Relaxed structures: RuPt4Ni3

In RuPt4Ni3, every Ru atom was replaced by Cu, Pd, Os or Ir. Each began in the structure of RuPt4Ni3, and the atoms and the lattice relaxed within its symmetry.

RuPt4Ni3 (I4/mmm), spin-polarized, relaxed in PBEsol (our DFT code):
{"group": "I4/mmm", "cell": {"a": 3.78, "c": 14.748}, "sites": [["Ni", "2a", 0, 0, 0], ["Ni", "4e", 0, 0, 0.2495], ["Pt", "8g", 0, 0.5, 0.1273], ["Ru", "2b", 0, 0, 0.5]]}

RuPt4Ni3 (I4/mmm), spin-polarized, relaxed in BEEF-vdW (VASP) (doubtful):
{"group": "I4/mmm", "cell": {"a": 3.854, "c": 15.041}, "sites": [["Ni", "2a", 0, 0, 0], ["Ni", "4e", 0, 0, 0.2492], ["Pt", "8g", 0, 0.5, 0.1268], ["Ru", "2b", 0, 0, 0.5]]}

RuPt4Ni3 (I4/mmm), spin-polarized, relaxed in r2SCAN+rVV10 (our DFT code):
{"group": "I4/mmm", "cell": {"a": 3.809, "c": 14.717}, "sites": [["Ni", "2a", 0, 0, 0], ["Ni", "4e", 0, 0, 0.2482], ["Pt", "8g", 0, 0.5, 0.1274], ["Ru", "2b", 0, 0, 0.5]]}

RuPt4Ni3 (I4/mmm), spin-polarized, relaxed in HSE06 (our DFT code) (doubtful):
{"group": "I4/mmm", "cell": {"a": 3.89, "c": 14.773}, "sites": [["Ni", "2a", 0, 0, 0], ["Ni", "4e", 0, 0, 0.2483], ["Pt", "8g", 0, 0.5, 0.1266], ["Ru", "2b", 0, 0, 0.5]]}

CuPt4Ni3 (I4/mmm), spin-polarized, relaxed in PBEsol (our DFT code):
{"group": "I4/mmm", "cell": {"a": 3.808, "c": 14.281}, "sites": [["Cu", "2b", 0, 0, 0.5], ["Ni", "2a", 0, 0, 0], ["Ni", "4e", 0, 0, 0.2498], ["Pt", "8g", 0, 0.5, 0.1263]]}

CuPt4Ni3 (I4/mmm), spin-polarized, relaxed in BEEF-vdW (VASP):
{"group": "I4/mmm", "cell": {"a": 3.89, "c": 14.562}, "sites": [["Cu", "2b", 0, 0, 0.5], ["Ni", "2a", 0, 0, 0], ["Ni", "4e", 0, 0, 0.2498], ["Pt", "8g", 0, 0.5, 0.1266]]}

CuPt4Ni3 (I4/mmm), spin-polarized, relaxed in r2SCAN+rVV10 (our DFT code):
{"group": "I4/mmm", "cell": {"a": 3.837, "c": 14.193}, "sites": [["Cu", "2b", 0, 0, 0.5], ["Ni", "2a", 0, 0, 0], ["Ni", "4e", 0, 0, 0.2503], ["Pt", "8g", 0, 0.5, 0.1263]]}

PdPt4Ni3 (I4/mmm), spin-polarized, relaxed in r2SCAN (our DFT code):
{"group": "I4/mmm", "cell": {"a": 3.841, "c": 14.819}, "sites": [["Ni", "2a", 0, 0, 0], ["Ni", "4e", 0, 0, 0.2501], ["Pd", "2b", 0, 0, 0.5], ["Pt", "8g", 0, 0.5, 0.1315]]}

PdPt4Ni3 (I4/mmm), spin-polarized, relaxed in BEEF-vdW (VASP):
{"group": "I4/mmm", "cell": {"a": 3.889, "c": 15.054}, "sites": [["Ni", "2a", 0, 0, 0], ["Ni", "4e", 0, 0, 0.25], ["Pd", "2b", 0, 0, 0.5], ["Pt", "8g", 0, 0.5, 0.1313]]}

PdPt4Ni3 (I4/mmm), spin-polarized, relaxed in r2SCAN+rVV10 (our DFT code):
{"group": "I4/mmm", "cell": {"a": 3.827, "c": 14.749}, "sites": [["Ni", "2a", 0, 0, 0], ["Ni", "4e", 0, 0, 0.2501], ["Pd", "2b", 0, 0, 0.5], ["Pt", "8g", 0, 0.5, 0.1314]]}

OsPt4Ni3 (I4/mmm), spin-polarized, relaxed in PBEsol (our DFT code):
{"group": "I4/mmm", "cell": {"a": 3.781, "c": 14.802}, "sites": [["Ni", "2a", 0, 0, 0], ["Ni", "4e", 0, 0, 0.2493], ["Os", "2b", 0, 0, 0.5], ["Pt", "8g", 0, 0.5, 0.1272]]}

OsPt4Ni3 (I4/mmm), spin-polarized, relaxed in BEEF-vdW (VASP) (doubtful):
{"group": "I4/mmm", "cell": {"a": 3.849, "c": 15.087}, "sites": [["Ni", "2a", 0, 0, 0], ["Ni", "4e", 0, 0, 0.2491], ["Os", "2b", 0, 0, 0.5], ["Pt", "8g", 0, 0.5, 0.1265]]}

OsPt4Ni3 (I4/mmm), spin-polarized, relaxed in r2SCAN+rVV10 (our DFT code):
{"group": "I4/mmm", "cell": {"a": 3.796, "c": 14.83}, "sites": [["Ni", "2a", 0, 0, 0], ["Ni", "4e", 0, 0, 0.2481], ["Os", "2b", 0, 0, 0.5], ["Pt", "8g", 0, 0.5, 0.1269]]}

IrPt4Ni3 (I4/mmm), spin-polarized, relaxed in r2SCAN (our DFT code):
{"group": "I4/mmm", "cell": {"a": 3.824, "c": 14.81}, "sites": [["Ir", "2b", 0, 0, 0.5], ["Ni", "2a", 0, 0, 0], ["Ni", "4e", 0, 0, 0.2496], ["Pt", "8g", 0, 0.5, 0.1287]]}

IrPt4Ni3 (I4/mmm), spin-polarized, relaxed in PBEsol (our DFT code):
{"group": "I4/mmm", "cell": {"a": 3.789, "c": 14.77}, "sites": [["Ir", "2b", 0, 0, 0.5], ["Ni", "2a", 0, 0, 0], ["Ni", "4e", 0, 0, 0.2503], ["Pt", "8g", 0, 0.5, 0.1285]]}

IrPt4Ni3 (I4/mmm), spin-polarized, relaxed in BEEF-vdW (VASP):
{"group": "I4/mmm", "cell": {"a": 3.863, "c": 15.041}, "sites": [["Ir", "2b", 0, 0, 0.5], ["Ni", "2a", 0, 0, 0], ["Ni", "4e", 0, 0, 0.2501], ["Pt", "8g", 0, 0.5, 0.1282]]}

IrPt4Ni3 (I4/mmm), spin-polarized, relaxed in r2SCAN+rVV10 (our DFT code):
{"group": "I4/mmm", "cell": {"a": 3.81, "c": 14.752}, "sites": [["Ir", "2b", 0, 0, 0.5], ["Ni", "2a", 0, 0, 0], ["Ni", "4e", 0, 0, 0.2496], ["Pt", "8g", 0, 0.5, 0.1288]]}

IrPt4Ni3 (I4/mmm), spin-polarized, relaxed in HSE06 (our DFT code):
{"group": "I4/mmm", "cell": {"a": 3.844, "c": 14.943}, "sites": [["Ir", "2b", 0, 0, 0.5], ["Ni", "2a", 0, 0, 0], ["Ni", "4e", 0, 0, 0.249], ["Pt", "8g", 0, 0.5, 0.1262]]}
